Relaxed structures: SiGe

Hydrostatic pressure was applied to SiGe. The atoms and the lattice relaxed at each pressure.

SiGe (C2/c), relaxed in r2SCAN (VASP):
{"group": "C2/c", "cell": {"a": 7.845, "b": 7.845, "c": 6.79, "beta": 125.23}, "sites": [["Ge", "8f", 0.0664, 0.3712, 0.625], ["Si", "8f", 0.0589, 0.1212, 0.125]]}

SiGe (C2/c), at 0.5 GPa, relaxed in r2SCAN (VASP):
{"group": "C2/c", "cell": {"a": 7.83, "b": 7.829, "c": 6.777, "beta": 125.23}, "sites": [["Ge", "8f", 0.0664, 0.3712, 0.625], ["Si", "8f", 0.0589, 0.1212, 0.125]]}

SiGe (C2/c), at 0.5 GPa, relaxed in PBEsol (GPAW):
{"group": "C2/c", "cell": {"a": 7.843, "b": 7.842, "c": 6.787, "beta": 125.2}, "sites": [["Ge", "8f", 0.0665, 0.3712, 0.625], ["Si", "8f", 0.0587, 0.121, 0.125]]}

SiGe (C2/c), at 0.5 GPa, relaxed in PBE (VASP):
{"group": "C2/c", "cell": {"a": 7.923, "b": 7.922, "c": 6.854, "beta": 125.21}, "sites": [["Ge", "8f", 0.0673, 0.3705, 0.625], ["Si", "8f", 0.058, 0.1202, 0.125]]}

SiGe (C2/c), at 1 GPa, relaxed in r2SCAN (VASP):
{"group": "C2/c", "cell": {"a": 7.815, "b": 7.815, "c": 6.764, "beta": 125.23}, "sites": [["Ge", "8f", 0.0664, 0.3712, 0.625], ["Si", "8f", 0.059, 0.1213, 0.125]]}

SiGe (C2/c), at 1 GPa, relaxed in PBEsol (GPAW):
{"group": "C2/c", "cell": {"a": 7.827, "b": 7.827, "c": 6.773, "beta": 125.2}, "sites": [["Ge", "8f", 0.0665, 0.3712, 0.625], ["Si", "8f", 0.0587, 0.121, 0.125]]}

SiGe (C2/c), at 1 GPa, relaxed in PBE (VASP):
{"group": "C2/c", "cell": {"a": 7.906, "b": 7.905, "c": 6.839, "beta": 125.21}, "sites": [["Ge", "8f", 0.0673, 0.3705, 0.625], ["Si", "8f", 0.058, 0.1203, 0.125]]}

SiGe (C2/c), at 1.5 GPa, relaxed in r2SCAN (VASP):
{"group": "C2/c", "cell": {"a": 7.801, "b": 7.8, "c": 6.752, "beta": 125.23}, "sites": [["Ge", "8f", 0.0664, 0.3712, 0.625], ["Si", "8f", 0.059, 0.1213, 0.125]]}

SiGe (C2/c), at 1.5 GPa, relaxed in PBEsol (GPAW):
{"group": "C2/c", "cell": {"a": 7.812, "b": 7.812, "c": 6.76, "beta": 125.2}, "sites": [["Ge", "8f", 0.0665, 0.3712, 0.625], ["Si", "8f", 0.0587, 0.121, 0.125]]}

SiGe (C2/c), at 1.5 GPa, relaxed in PBE (VASP):
{"group": "C2/c", "cell": {"a": 7.889, "b": 7.889, "c": 6.825, "beta": 125.21}, "sites": [["Ge", "8f", 0.0673, 0.3705, 0.625], ["Si", "8f", 0.058, 0.1203, 0.125]]}

SiGe (C2/c), at 2 GPa, relaxed in r2SCAN (VASP):
{"group": "C2/c", "cell": {"a": 7.786, "b": 7.786, "c": 6.74, "beta": 125.23}, "sites": [["Ge", "8f", 0.0664, 0.3712, 0.625], ["Si", "8f", 0.059, 0.1213, 0.125]]}

SiGe (C2/c), at 2 GPa, relaxed in PBEsol (GPAW):
{"group": "C2/c", "cell": {"a": 7.798, "b": 7.797, "c": 6.748, "beta": 125.2}, "sites": [["Ge", "8f", 0.0665, 0.3712, 0.625], ["Si", "8f", 0.0587, 0.121, 0.125]]}

SiGe (C2/c), at 2 GPa, relaxed in PBE (VASP):
{"group": "C2/c", "cell": {"a": 7.873, "b": 7.873, "c": 6.811, "beta": 125.21}, "sites": [["Ge", "8f", 0.0673, 0.3705, 0.625], ["Si", "8f", 0.058, 0.1203, 0.125]]}
